Relaxed structures: SnCdSeTe

In SnCdSeTe, one Sn atom in 7 was replaced by Ga, In or Sb. All runs used one cell of 28 atoms, in which the atoms and the lattice relaxed.

Ga substituting for Sn in SnCdSeTe (R3m), 1 in 7, relaxed in rVV10:
{"group": "R3", "cell": {"a": 11.471, "c": 20.962}, "sites": [["Cd", "3a", 0, 0, 0.1857], ["Cd", "9b", 0.0445, 0.806, 0.8528], ["Cd", "9b", 0.1387, 0.4296, 0.1846], ["Ga", "3a", 0, 0, 0.6738], ["Se", "3a", 0, 0, 0.9227], ["Se", "9b", 0.0422, 0.8065, 0.5895], ["Se", "9b", 0.1444, 0.4298, 0.9227], ["Sn", "9b", 0.0506, 0.8098, 0.3409], ["Sn", "9b", 0.1433, 0.4262, 0.6739], ["Te", "3a", 0, 0, 0.433], ["Te", "9b", 0.0475, 0.8106, 0.0977], ["Te", "9b", 0.1422, 0.4301, 0.433]]}

In substituting for Sn in SnCdSeTe (R3m), 1 in 7, relaxed in rVV10:
{"group": "R3", "cell": {"a": 11.489, "c": 21.074}, "sites": [["Cd", "3a", 0, 0, 0.8145], ["Cd", "9b", 0.0452, 0.2376, 0.4813], ["Cd", "9b", 0.1415, 0.7125, 0.8145], ["In", "3a", 0, 0, 0.3258], ["Se", "3a", 0, 0, 0.0756], ["Se", "9b", 0.0504, 0.2373, 0.7443], ["Se", "9b", 0.1429, 0.7105, 0.0784], ["Sn", "9b", 0.0481, 0.2381, 0.9923], ["Sn", "9b", 0.1435, 0.7146, 0.3263], ["Te", "3a", 0, 0, 0.5696], ["Te", "9b", 0.047, 0.2393, 0.2321], ["Te", "9b", 0.1441, 0.7147, 0.5691]]}

Sb substituting for Sn in SnCdSeTe (R3m), 1 in 7, relaxed in rVV10:
{"group": "R3", "cell": {"a": 11.504, "c": 21.126}, "sites": [["Cd", "3a", 0, 0, 0.5296], ["Cd", "9b", 0.0518, 0.2367, 0.1934], ["Cd", "9b", 0.1417, 0.7144, 0.5282], ["Sb", "3a", 0, 0, 0.035], ["Se", "3a", 0, 0, 0.792], ["Se", "9b", 0.0485, 0.2397, 0.4589], ["Se", "9b", 0.1464, 0.7187, 0.7913], ["Sn", "9b", 0.0464, 0.2363, 0.7074], ["Sn", "9b", 0.1418, 0.7117, 0.0411], ["Te", "3a", 0, 0, 0.2834], ["Te", "9b", 0.047, 0.2329, 0.9513], ["Te", "9b", 0.1428, 0.7165, 0.2816]]}
